Relaxed structures: Sn3SeTe2

In Sn3SeTe2, every Sn atom was replaced by Cd or Pb. Each began in the structure of Sn3SeTe2, and the atoms and the lattice relaxed within its symmetry.

Sn3SeTe2 (P-3m1), relaxed in r2SCAN (VASP):
{"group": "P-3m1", "cell": {"a": 4.424, "c": 21.619}, "sites": [["Se", "2d", "1/3", "2/3", 0.9233], ["Sn", "1a", 0, 0, 0], ["Sn", "1b", 0, 0, 0.5], ["Sn", "2d", "1/3", "2/3", 0.1525], ["Sn", "2d", "1/3", "2/3", 0.6736], ["Te", "2c", 0, 0, 0.2397], ["Te", "2d", "1/3", "2/3", 0.4133]]}

Sn3SeTe2 (P-3m1), relaxed in PBEsol (VASP):
{"group": "P-3m1", "cell": {"a": 4.37, "c": 21.331}, "sites": [["Se", "2d", "1/3", "2/3", 0.9236], ["Sn", "1a", 0, 0, 0], ["Sn", "1b", 0, 0, 0.5], ["Sn", "2d", "1/3", "2/3", 0.1518], ["Sn", "2d", "1/3", "2/3", 0.6739], ["Te", "2c", 0, 0, 0.2392], ["Te", "2d", "1/3", "2/3", 0.4132]]}

Cd3SeTe2 (P-3m1), unstable to distortion according to a learned potential, relaxed in r2SCAN (VASP):
{"group": "P-3m1", "cell": {"a": 4.198, "c": 20.752}, "sites": [["Cd", "1a", 0, 0, 0], ["Cd", "1b", 0, 0, 0.5], ["Cd", "2d", "1/3", "2/3", 0.1519], ["Cd", "2d", "1/3", "2/3", 0.6745], ["Se", "2d", "1/3", "2/3", 0.9236], ["Te", "2c", 0, 0, 0.2399], ["Te", "2d", "1/3", "2/3", 0.4133]]}

Cd3SeTe2 (P-3m1), unstable to distortion according to a learned potential, relaxed in PBEsol (VASP):
{"group": "P-3m1", "cell": {"a": 4.132, "c": 20.638}, "sites": [["Cd", "1a", 0, 0, 0], ["Cd", "1b", 0, 0, 0.5], ["Cd", "2d", "1/3", "2/3", 0.1511], ["Cd", "2d", "1/3", "2/3", 0.6745], ["Se", "2d", "1/3", "2/3", 0.9234], ["Te", "2c", 0, 0, 0.2401], ["Te", "2d", "1/3", "2/3", 0.4133]]}

Pb3SeTe2 (P-3m1), relaxed in r2SCAN (VASP):
{"group": "P-3m1", "cell": {"a": 4.538, "c": 22.21}, "sites": [["Pb", "1a", 0, 0, 0], ["Pb", "1b", 0, 0, 0.5], ["Pb", "2d", "1/3", "2/3", 0.153], ["Pb", "2d", "1/3", "2/3", 0.6733], ["Se", "2d", "1/3", "2/3", 0.9232], ["Te", "2c", 0, 0, 0.2401], ["Te", "2d", "1/3", "2/3", 0.4134]]}

Pb3SeTe2 (P-3m1), relaxed in PBEsol (VASP):
{"group": "P-3m1", "cell": {"a": 4.476, "c": 21.912}, "sites": [["Pb", "1a", 0, 0, 0], ["Pb", "1b", 0, 0, 0.5], ["Pb", "2d", "1/3", "2/3", 0.1526], ["Pb", "2d", "1/3", "2/3", 0.6735], ["Se", "2d", "1/3", "2/3", 0.9232], ["Te", "2c", 0, 0, 0.24], ["Te", "2d", "1/3", "2/3", 0.4134]]}

Cd3SeTe2 (P-3m1), held on the lattice of Sn3SeTe2, relaxed in r2SCAN (VASP):
{"group": "P-3m1", "cell": {"a": 4.414, "c": 21.73}, "sites": [["Cd", "1a", 0, 0, 0], ["Cd", "1b", 0, 0, 0.5], ["Cd", "2d", "1/3", "2/3", 0.152], ["Cd", "2d", "1/3", "2/3", 0.6751], ["Se", "2d", "1/3", "2/3", 0.9233], ["Te", "2c", 0, 0, 0.2404], ["Te", "2d", "1/3", "2/3", 0.4136]]}

Cd3SeTe2 (P-3m1), held on the lattice of Sn3SeTe2, relaxed in PBEsol (VASP):
{"group": "P-3m1", "cell": {"a": 4.36, "c": 21.398}, "sites": [["Cd", "1a", 0, 0, 0], ["Cd", "1b", 0, 0, 0.5], ["Cd", "2d", "1/3", "2/3", 0.1508], ["Cd", "2d", "1/3", "2/3", 0.6755], ["Se", "2d", "1/3", "2/3", 0.923], ["Te", "2c", 0, 0, 0.241], ["Te", "2d", "1/3", "2/3", 0.4137]]}
